Relaxed structures: Ta2Se

In Ta2Se, every Ta atom was replaced by V, Nb or Sb. Each began in the structure of Ta2Se, and the atoms and the lattice relaxed within its symmetry.

Ta2Se (P4/nmm), relaxed in LDA (VASP):
{"group": "P4/nmm", "origin": 2, "cell": {"a": 3.344, "c": 9.675}, "sites": [["Se", "2c", 0.25, 0.25, 0.6328], ["Ta", "2c", 0.25, 0.25, 0.2445], ["Ta", "2c", 0.25, 0.25, 0.9234]]}

V2Se (P4/nmm), relaxed in SCAN+rVV10 (VASP):
{"group": "P4/nmm", "origin": 2, "cell": {"a": 3.13, "c": 9.588}, "sites": [["Se", "2c", 0.25, 0.25, 0.6553], ["V", "2c", 0.25, 0.25, 0.2226], ["V", "2c", 0.25, 0.25, 0.9285]]}

V2Se (P4/nmm), relaxed in HSE06+D3(BJ) (our DFT code):
{"group": "P4/nmm", "origin": 2, "cell": {"a": 3.068, "c": 9.049}, "sites": [["Se", "2c", 0.25, 0.25, 0.6395], ["V", "2c", 0.25, 0.25, 0.2341], ["V", "2c", 0.25, 0.25, 0.9239]]}

V2Se (P4/nmm), relaxed in rev-vdW-DF2 (CP2K):
{"group": "P4/nmm", "origin": 2, "cell": {"a": 3.148, "c": 9.669}, "sites": [["Se", "2c", 0.25, 0.25, 0.6549], ["V", "2c", 0.25, 0.25, 0.2194], ["V", "2c", 0.25, 0.25, 0.9298]]}

Nb2Se (P4/nmm), relaxed in r2SCAN+rVV10 (our DFT code):
{"group": "P4/nmm", "origin": 2, "cell": {"a": 3.389, "c": 9.922}, "sites": [["Nb", "2c", 0.25, 0.25, 0.2438], ["Nb", "2c", 0.25, 0.25, 0.924], ["Se", "2c", 0.25, 0.25, 0.6392]]}

Nb2Se (P4/nmm), relaxed in SCAN+rVV10 (VASP):
{"group": "P4/nmm", "origin": 2, "cell": {"a": 3.384, "c": 9.898}, "sites": [["Nb", "2c", 0.25, 0.25, 0.2441], ["Nb", "2c", 0.25, 0.25, 0.9236], ["Se", "2c", 0.25, 0.25, 0.6388]]}

Nb2Se (P4/nmm), relaxed in HSE06+D3(BJ) (our DFT code):
{"group": "P4/nmm", "origin": 2, "cell": {"a": 3.332, "c": 9.275}, "sites": [["Nb", "2c", 0.25, 0.25, 0.2615], ["Nb", "2c", 0.25, 0.25, 0.9184], ["Se", "2c", 0.25, 0.25, 0.6191]]}

Nb2Se (P4/nmm), relaxed in rev-vdW-DF2 (CP2K):
{"group": "P4/nmm", "origin": 2, "cell": {"a": 3.391, "c": 9.985}, "sites": [["Nb", "2c", 0.25, 0.25, 0.2408], ["Nb", "2c", 0.25, 0.25, 0.9249], ["Se", "2c", 0.25, 0.25, 0.6381]]}

Sb2Se (P4/nmm), unstable to distortion according to a learned potential, relaxed in r2SCAN+D3(BJ) (our DFT code):
{"group": "P4/nmm", "origin": 2, "cell": {"a": 3.637, "c": 12.772}, "sites": [["Sb", "2c", 0.25, 0.25, 0.2884], ["Sb", "2c", 0.25, 0.25, 0.9407], ["Se", "2c", 0.25, 0.25, 0.619]]}

Sb2Se (P4/nmm), unstable to distortion according to a learned potential, relaxed in rVV10 (our DFT code):
{"group": "P4/nmm", "origin": 2, "cell": {"a": 3.725, "c": 12.747}, "sites": [["Sb", "2c", 0.25, 0.25, 0.2885], ["Sb", "2c", 0.25, 0.25, 0.9383], ["Se", "2c", 0.25, 0.25, 0.6159]]}

Sb2Se (P4/nmm), unstable to distortion according to a learned potential, relaxed in LDA (VASP):
{"group": "P4/nmm", "origin": 2, "cell": {"a": 3.569, "c": 11.859}, "sites": [["Sb", "2c", 0.25, 0.25, 0.2773], ["Sb", "2c", 0.25, 0.25, 0.9286], ["Se", "2c", 0.25, 0.25, 0.6116]]}

Sb2Se (P4/nmm), unstable to distortion according to a learned potential, relaxed in r2SCAN+rVV10 (our DFT code):
{"group": "P4/nmm", "origin": 2, "cell": {"a": 3.642, "c": 12.799}, "sites": [["Sb", "2c", 0.25, 0.25, 0.2887], ["Sb", "2c", 0.25, 0.25, 0.9408], ["Se", "2c", 0.25, 0.25, 0.6187]]}

Sb2Se (P4/nmm), unstable to distortion according to a learned potential, relaxed in SCAN+rVV10 (VASP):
{"group": "P4/nmm", "origin": 2, "cell": {"a": 3.615, "c": 12.363}, "sites": [["Sb", "2c", 0.25, 0.25, 0.2764], ["Sb", "2c", 0.25, 0.25, 0.9332], ["Se", "2c", 0.25, 0.25, 0.6202]]}

Sb2Se (P4/nmm), unstable to distortion according to a learned potential, relaxed in HSE06+D3(BJ) (our DFT code):
{"group": "P4/nmm", "origin": 2, "cell": {"a": 3.527, "c": 11.831}, "sites": [["Sb", "2c", 0.25, 0.25, 0.2764], ["Sb", "2c", 0.25, 0.25, 0.9304], ["Se", "2c", 0.25, 0.25, 0.6124]]}

Sb2Se (P4/nmm), unstable to distortion according to a learned potential, relaxed in rev-vdW-DF2 (CP2K):
{"group": "P4/nmm", "origin": 2, "cell": {"a": 3.708, "c": 12.469}, "sites": [["Sb", "2c", 0.25, 0.25, 0.2861], ["Sb", "2c", 0.25, 0.25, 0.9346], ["Se", "2c", 0.25, 0.25, 0.6125]]}

V2Se (P4/nmm), held on the lattice of Ta2Se, relaxed in r2SCAN+D3(BJ) (our DFT code):
{"group": "P4/nmm", "origin": 2, "cell": {"a": 3.364, "c": 9.903}, "sites": [["Se", "2c", 0.25, 0.25, 0.679], ["V", "2c", 0.25, 0.25, 0.2118], ["V", "2c", 0.25, 0.25, 0.9367]]}

V2Se (P4/nmm), held on the lattice of Ta2Se, relaxed in rVV10 (our DFT code):
{"group": "P4/nmm", "origin": 2, "cell": {"a": 3.412, "c": 10.183}, "sites": [["Se", "2c", 0.25, 0.25, 0.6821], ["V", "2c", 0.25, 0.25, 0.2063], ["V", "2c", 0.25, 0.25, 0.9379]]}

V2Se (P4/nmm), held on the lattice of Ta2Se, relaxed in r2SCAN+rVV10 (our DFT code):
{"group": "P4/nmm", "origin": 2, "cell": {"a": 3.368, "c": 9.981}, "sites": [["Se", "2c", 0.25, 0.25, 0.6812], ["V", "2c", 0.25, 0.25, 0.2101], ["V", "2c", 0.25, 0.25, 0.9372]]}

V2Se (P4/nmm), held on the lattice of Ta2Se, relaxed in SCAN+rVV10 (VASP):
{"group": "P4/nmm", "origin": 2, "cell": {"a": 3.356, "c": 9.977}, "sites": [["Se", "2c", 0.25, 0.25, 0.6809], ["V", "2c", 0.25, 0.25, 0.2117], ["V", "2c", 0.25, 0.25, 0.9371]]}

V2Se (P4/nmm), held on the lattice of Ta2Se, relaxed in HSE06+D3(BJ) (our DFT code):
{"group": "P4/nmm", "origin": 2, "cell": {"a": 3.326, "c": 9.362}, "sites": [["Se", "2c", 0.25, 0.25, 0.6621], ["V", "2c", 0.25, 0.25, 0.2221], ["V", "2c", 0.25, 0.25, 0.9314]]}

V2Se (P4/nmm), held on the lattice of Ta2Se, relaxed in rev-vdW-DF2 (CP2K):
{"group": "P4/nmm", "origin": 2, "cell": {"a": 3.381, "c": 10.026}, "sites": [["Se", "2c", 0.25, 0.25, 0.6804], ["V", "2c", 0.25, 0.25, 0.2077], ["V", "2c", 0.25, 0.25, 0.938]]}
